Relaxed structures: Ru8CuAl7

Biaxial strain was applied to Ru8CuAl7 in the (001) plane. Positive strain is tensile. The atoms and the rest of the lattice relaxed, so that the only stress is the imposed one.

Ru8CuAl7 (I4/mmm), +0.5% biaxial strain in the (001) plane, relaxed in r2SCAN (VASP):
{"group": "I4/mmm", "cell": {"a": 8.468, "c": 5.918}, "sites": [["Al", "2b", 0, 0, 0.5], ["Al", "4c", 0, 0.5, 0], ["Al", "8h", 0.2484, 0.2484, 0.5], ["Cu", "2a", 0, 0, 0], ["Ru", "16n", 0, 0.2487, 0.2469]]}

Ru8CuAl7 (I4/mmm), +0.5% biaxial strain in the (001) plane, relaxed in PBEsol (VASP):
{"group": "I4/mmm", "cell": {"a": 8.447, "c": 5.901}, "sites": [["Al", "2b", 0, 0, 0.5], ["Al", "4c", 0, 0.5, 0], ["Al", "8h", 0.2486, 0.2486, 0.5], ["Cu", "2a", 0, 0, 0], ["Ru", "16n", 0, 0.2486, 0.2467]]}

Ru8CuAl7 (I4/mmm), +1% biaxial strain in the (001) plane, relaxed in r2SCAN (VASP):
{"group": "I4/mmm", "cell": {"a": 8.51, "c": 5.89}, "sites": [["Al", "2b", 0, 0, 0.5], ["Al", "4c", 0, 0.5, 0], ["Al", "8h", 0.2483, 0.2483, 0.5], ["Cu", "2a", 0, 0, 0], ["Ru", "16n", 0, 0.2488, 0.2468]]}

Ru8CuAl7 (I4/mmm), +1% biaxial strain in the (001) plane, relaxed in PBEsol (VASP):
{"group": "I4/mmm", "cell": {"a": 8.489, "c": 5.872}, "sites": [["Al", "2b", 0, 0, 0.5], ["Al", "4c", 0, 0.5, 0], ["Al", "8h", 0.2485, 0.2485, 0.5], ["Cu", "2a", 0, 0, 0], ["Ru", "16n", 0, 0.2486, 0.2466]]}

Ru8CuAl7 (I4/mmm), +1.5% biaxial strain in the (001) plane, relaxed in r2SCAN (VASP):
{"group": "I4/mmm", "cell": {"a": 8.552, "c": 5.863}, "sites": [["Al", "2b", 0, 0, 0.5], ["Al", "4c", 0, 0.5, 0], ["Al", "8h", 0.2482, 0.2482, 0.5], ["Cu", "2a", 0, 0, 0], ["Ru", "16n", 0, 0.2488, 0.2467]]}

Ru8CuAl7 (I4/mmm), +1.5% biaxial strain in the (001) plane, relaxed in PBEsol (VASP):
{"group": "I4/mmm", "cell": {"a": 8.531, "c": 5.844}, "sites": [["Al", "2b", 0, 0, 0.5], ["Al", "4c", 0, 0.5, 0], ["Al", "8h", 0.2485, 0.2485, 0.5], ["Cu", "2a", 0, 0, 0], ["Ru", "16n", 0, 0.2486, 0.2466]]}

Ru8CuAl7 (I4/mmm), +1.5% biaxial strain in the (001) plane, other dimensions held, relaxed in r2SCAN (VASP):
{"group": "I4/mmm", "cell": {"a": 8.552, "c": 5.946}, "sites": [["Al", "2b", 0, 0, 0.5], ["Al", "4c", 0, 0.5, 0], ["Al", "8h", 0.2484, 0.2484, 0.5], ["Cu", "2a", 0, 0, 0], ["Ru", "16n", 0, 0.2488, 0.2468]]}

Ru8CuAl7 (I4/mmm), +1.5% biaxial strain in the (001) plane, other dimensions held, relaxed in PBEsol (VASP):
{"group": "I4/mmm", "cell": {"a": 8.531, "c": 5.93}, "sites": [["Al", "2b", 0, 0, 0.5], ["Al", "4c", 0, 0.5, 0], ["Al", "8h", 0.2486, 0.2486, 0.5], ["Cu", "2a", 0, 0, 0], ["Ru", "16n", 0, 0.2486, 0.2466]]}
